Relaxed structures: Ta4Co3

In Ta4Co3, every Co atom was replaced by Fe, Ru, Ir or Pt. Each began in the structure of Ta4Co3, and the atoms and the lattice relaxed within its symmetry.

Ta4Co3 (P6/mmm), relaxed in PBEsol (Quantum ESPRESSO):
{"group": "P6/mmm", "cell": {"a": 4.832, "c": 4.887}, "sites": [["Co", "3g", 0, 0.5, 0.5], ["Ta", "2c", "1/3", "2/3", 0], ["Ta", "2e", 0, 0, 0.2515]]}

Ta4Co3 (P6/mmm), relaxed in WC (SIESTA):
{"group": "P6/mmm", "cell": {"a": 4.84, "c": 4.89}, "sites": [["Co", "3g", 0, 0.5, 0.5], ["Ta", "2c", "1/3", "2/3", 0], ["Ta", "2e", 0, 0, 0.2515]]}

Ta4Fe3 (P6/mmm), spin-polarized, relaxed in PBEsol (Quantum ESPRESSO):
{"group": "P6/mmm", "cell": {"a": 4.834, "c": 5.0}, "sites": [["Fe", "3g", 0, 0.5, 0.5], ["Ta", "2c", "1/3", "2/3", 0], ["Ta", "2e", 0, 0, 0.2507]]}

Ta4Ru3 (P6/mmm), relaxed in PBEsol (Quantum ESPRESSO):
{"group": "P6/mmm", "cell": {"a": 5.114, "c": 4.944}, "sites": [["Ru", "3g", 0, 0.5, 0.5], ["Ta", "2c", "1/3", "2/3", 0], ["Ta", "2e", 0, 0, 0.2507]]}

Ta4Ir3 (P6/mmm), unstable to distortion according to a learned potential, relaxed in PBEsol (Quantum ESPRESSO):
{"group": "P6/mmm", "cell": {"a": 5.167, "c": 4.906}, "sites": [["Ir", "3g", 0, 0.5, 0.5], ["Ta", "2c", "1/3", "2/3", 0], ["Ta", "2e", 0, 0, 0.2486]]}

Ta4Pt3 (P6/mmm), relaxed in PBEsol (Quantum ESPRESSO):
{"group": "P6/mmm", "cell": {"a": 5.147, "c": 5.024}, "sites": [["Pt", "3g", 0, 0.5, 0.5], ["Ta", "2c", "1/3", "2/3", 0], ["Ta", "2e", 0, 0, 0.2414]]}

Ta4Pt3 (P6/mmm), relaxed in WC (SIESTA):
{"group": "P6/mmm", "cell": {"a": 5.16, "c": 5.029}, "sites": [["Pt", "3g", 0, 0.5, 0.5], ["Ta", "2c", "1/3", "2/3", 0], ["Ta", "2e", 0, 0, 0.2412]]}

Ta4Ir3 (P6/mmm), held on the lattice of Ta4Co3, relaxed in r2SCAN (VASP):
{"group": "P6/mmm", "cell": {"a": 4.867, "c": 4.913}, "sites": [["Ir", "3g", 0, 0.5, 0.5], ["Ta", "2c", "1/3", "2/3", 0], ["Ta", "2e", 0, 0, 0.2454]]}

Ta4Ir3 (P6/mmm), held on the lattice of Ta4Co3, relaxed in PBEsol (Quantum ESPRESSO):
{"group": "P6/mmm", "cell": {"a": 4.832, "c": 4.887}, "sites": [["Ir", "3g", 0, 0.5, 0.5], ["Ta", "2c", "1/3", "2/3", 0], ["Ta", "2e", 0, 0, 0.2449]]}
